Crystal record: CaAlNO (Pmc21)

CaAlNO was modelled from ZnAlNO (Pmc21) by replacing Zn by Ca.

Structure relaxed by r2SCAN in our DFT code. Also run on that structure: the hybrid HSE06 (our DFT code) and RPA@r2SCAN (VASP). Relaxed separately: PBEsol (our DFT code).

Computing times, on virtual CPUs of a shared AMD EPYC server
Method | k-points | One run
r2SCAN (our DFT code) | 8×5×5 | 55 s on 1 CPU
PBEsol (our DFT code) | 8×5×5 | 28 s on 1 CPU
r2SCAN+D3(BJ)-ATM (our DFT code) | 8×5×5 | 29 s on 1 CPU
MVS (VASP) | 8×5×5 | not given
HSE06 (our DFT code) | 4×3×3 | 26 s on 1 CPU
DD-RSH-CAM (our DFT code) | 4×3×3 | 50 s on 1 CPU
RPA@r2SCAN (VASP) | n/a | not given
HSE06+BSE (VASP) | 10×6×6 | not given
One run is the wall time to compute the 8-atom cell from scratch, at fixed geometry with those k-points, plus any analysis of its bands, orbitals and charges, which differs between methods. One run of DD-RSH-CAM (our DFT code) leaves out the run for its permittivity. The time of a method with +BSE in its name includes its semilocal bands and screening, but not the run whose gap it borrows. The RPA's time for a cell covers about twenty starts of its program, on the primitive cell and several k-meshes, which count as one run.

A machine-learned potential finds that this structure, once disturbed, distorts and gains at least 70 meV per atom. The RPA's numerical error is about 5 meV per atom in a crystal with a clear gap and 15 in one without, or at times three times that, so it doesn't resolve smaller differences.

The crystal is orthorhombic, Pmc21 (No. 26), with a = 3.300 Å, b = 6.271 Å, c = 5.145 Å. Its sites are N 2a (0, 0.202, 0.569); O 2b (1/2, 0.400, 0.164); Al 2b (1/2, 0.660, 0.012); Ca 2a (0, 0.176, 0.041). Ca has 3 N at 2.37 to 2.72 and 2 O at 2.25 Å; Al has 2 N at 1.89 and 2 O at 1.81 to 1.83 Å.

At 0 K, r2SCAN finds no imaginary vibration at the zone centre, though PBEsol finds it unstable against strain.

Property | Method and value
Band gap (eV) | r2SCAN gives 2.29, HSE06 gives 3.06, PBEsol gives 1.85
Formation energy (eV/atom) | r2SCAN gives −2.220, PBEsol gives −2.057, RPA@r2SCAN gives −2.206
Volume per atom (Å³) | r2SCAN gives 13.31, PBEsol gives 13.23
Mean static permittivity | r2SCAN gives 9.0, PBEsol gives 9.6
Harmonic-mean electron mass (m_e) | r2SCAN gives 0.383, PBEsol gives 0.352
Harmonic-mean hole mass (m_e) | r2SCAN gives 1.22, PBEsol gives 1.22
Long-wavelength refractive index | r2SCAN gives 1.98, PBEsol gives 2.07

In r2SCAN the gap is indirect; the valence edge is mainly N p. The hybrid DD-RSH-CAM in our DFT code disagrees on the band gap, giving 4.04 eV. Excitons were added by the Bethe-Salpeter equation (HSE06+BSE, in VASP), on r2SCAN bands moved rigidly to the gap of HSE06. The equation's k-mesh and limited bands can put its refractive index 5% off, or 10% near the absorption edge. HSE06's gap is often 1 to 3 eV too narrow in a wide-gap crystal, and about 1 eV in a thin film, which puts the excitons too low by as much, and an index up to 15% too high. In HSE06+BSE, the mean refractive index at 589 nm is 2.13.